Relaxed structures: Zn2SSe

The crystal structure of Zn2SSe was changed from P3m1 to P-4m2 or R3m. The composition was held, and the atoms and the lattice relaxed within each structure's symmetry.

Zn2SSe (P3m1), relaxed in PBEsol (VASP):
{"group": "P3m1", "cell": {"a": 3.881, "c": 25.514}, "sites": [["S", "1a", 0, 0, 0.2178], ["S", "1a", 0, 0, 0.7177], ["S", "1a", 0, 0, 0.9678], ["S", "1c", "2/3", "1/3", 0.5978], ["Se", "1a", 0, 0, 0.472], ["Se", "1c", "2/3", "1/3", 0.0918], ["Se", "1c", "2/3", "1/3", 0.3419], ["Se", "1c", "2/3", "1/3", 0.8418], ["Zn", "1a", 0, 0, 0.1268], ["Zn", "1a", 0, 0, 0.3765], ["Zn", "1a", 0, 0, 0.6264], ["Zn", "1a", 0, 0, 0.8768], ["Zn", "1c", "2/3", "1/3", 0.246], ["Zn", "1c", "2/3", "1/3", 0.5069], ["Zn", "1c", "2/3", "1/3", 0.746], ["Zn", "1c", "2/3", "1/3", 0.996]]}
